Orthorhombic TaMoCuPt from first principles

TaMoCuPt was derived from TaMoIrPt (Pmmm) by replacing Ir by Cu.

The geometry is from r2SCAN (500 eV cutoff) under symmetry constraints. Values from PBEsol follow a separate relaxation.

Computing times, on virtual CPUs of a shared AMD EPYC server
Method | k-points | One run
r2SCAN | 10×10×10 | 61 s on 1 CPU
PBEsol | 10×10×10 | 46 s on 1 CPU
r2SCAN+SOC | 10×10×10 | 73 s on 2 CPUs
HSE06 | 8×8×8 | 51 s on 4 CPUs
PBEsol+DMFT (w2dynamics) | 12×10×10 | not given
One run is the wall time to compute the 4-atom cell from scratch, at fixed geometry with those k-points, plus any analysis of its bands, orbitals and charges, which differs between methods. DMFT's k-points and times are for primitive cells, which can have fewer atoms, and one run covers its bands and all the iterations of its loop.

The plasma energy is the unscreened one, from the bands' slopes on the Fermi surface, which was sampled on a fine grid of its own, and not on the k-mesh. It is not the plasmon's energy, which is shifted by transitions between bands. Among metals that have been measured, Drude fits to optical data mostly come within 10% of such values for simple and noble metals. They are up to about 40% lower for transition metals and their compounds, and lower still for strongly correlated ones. The mean over directions is a root mean square. Spin-orbit coupling can matter with Pt and Ta: in tests on metals with 5d elements, it lowered the plasma energy by 5% typically and 17% at most. The resistivity is only the part that phonons cause in a perfect, ordered crystal, by the Boltzmann equation with harmonic phonons and no thermal expansion. In tests, half of 74 compounds measured 1.1 to 2 times r2SCAN's value, or 1.2 to 2.1 times PBEsol's, in part from their defects. A quarter measured more, carbides often several times as much, and a few about a third less than was computed. Spin-orbit coupling is left out, and can matter with Pt or Ta: in tests with Ta, W, Re, Ir and Pt, leaving it out put the resistivity 4 to 36% low. The mean over directions is the inverse of the mean conductivity, and is near a polycrystal's value.

Property | r2SCAN | PBEsol
Formation energy (eV/atom) | −0.200 | −0.196
Volume per atom (Å³) | 14.97 | 14.72
Resistivity from phonons at 300 K (mean over directions), in μΩ cm | 23.1 | 24.1
Drude plasma energy (mean over directions), in eV | 5.82 | 5.71

It has no band gap in r2SCAN. It has none in HSE06 either. Dynamical mean-field theory (PBEsol+DMFT in w2dynamics; U = 3.2 eV and J = 0.53 eV on Mo d) describes the paramagnet at 600 K. Such results depend on U and J. The paramagnet is a Fermi liquid. It has a mass enhancement of 1.1 and no large unscreened d moment.

At 0 K, r2SCAN finds no imaginary vibration in a supercell of 108 atoms.

The crystal is orthorhombic (Pmmm). Its primitive cell in extended XYZ format, in Å:
4
Lattice="3.9504 0 0 0 3.762 0 0 0 4.0288" pbc="T T T"
Mo 1.975 1.881 0
Ta 0 0 0
Cu 1.975 0 2.014
Pt 0 1.881 2.014